RbK4CuAs2 (R-3m)

RbK4CuAs2 was modelled from RbK4CuSb2 (R-3m) by replacing Sb by As.

How was it computed?
The geometry is from HSE06 (VASP, 500 eV cutoff) under symmetry constraints. Values from r2SCAN (VASP) and the machine-learned potential PET-MAD-S 1.6 follow a separate relaxation.

Computing times, on virtual CPUs of a shared Intel Xeon server
Method | k-points | One run
HSE06 (VASP) | 2×2×2 | not given
r2SCAN (VASP) | 5×5×5 | not given
rSCAN (GPAW) | 5×5×5 | 24 min on 2 CPUs
M06-HF (VASP) | 3×3×3 | not given
PET-MAD-S 1.6 | n/a | under 1 s on 1 CPU
One run is the wall time to compute the 8-atom cell from scratch, at fixed geometry with those k-points, plus any analysis of its bands, orbitals and charges, which differs between methods. Semilocal runs correct the energies, forces and stresses of HSE06 (VASP) for a coarse k-mesh, and a single run's time leaves them out.

The HSE06 k-mesh is coarse, which can put its gap about 0.1 eV off.

Where are the atoms?
The crystal is trigonal (R-3m). Its primitive cell in JSON:
{"lattice_angstrom": [[-2.8682, 4.9678, 0.0], [2.8682, 4.9678, 0.0], [-2.8682, -1.6559, -8.9686]], "species": ["K", "K", "K", "K", "Cu", "Rb", "As", "As"], "fractional": [[0.1345, 0.7311, 0.5966], [0.8655, 0.2689, 0.4034], [0.2818, 0.4364, 0.1547], [0.7182, 0.5636, 0.8453], [0.5, 0.0, 0.5], [0.0, 0.0, 0.0], [0.4134, 0.1732, 0.7599], [0.5866, 0.8268, 0.2401]]}

What does the calculation predict?
Property | HSE06 | r2SCAN | PET-MAD-S 1.6
Band gap (eV) | 1.34 | 1.14 | n/a
Formation energy (eV/atom) | −0.395 | −0.463 | −0.470
Volume per atom (Å³) | 31.95 | 31.39 | 31.35
Bulk modulus (GPa) | 18 | 20 | 20

In HSE06 the gap is indirect; the valence edge is mainly As p and Cu d; the conduction edge is mainly As s, Cu d and K s. M06-HF typically makes a semiconductor's gap 4.5 eV too wide. The hybrid M06-HF in the program VASP disagrees on the band gap, giving 5.26 eV. AK13 in the program VASP disagrees on the band gap, giving 2.96 eV.

What is known of its stability?
At 0 K, PBEsol in the program VASP finds no imaginary vibration at the zone centre.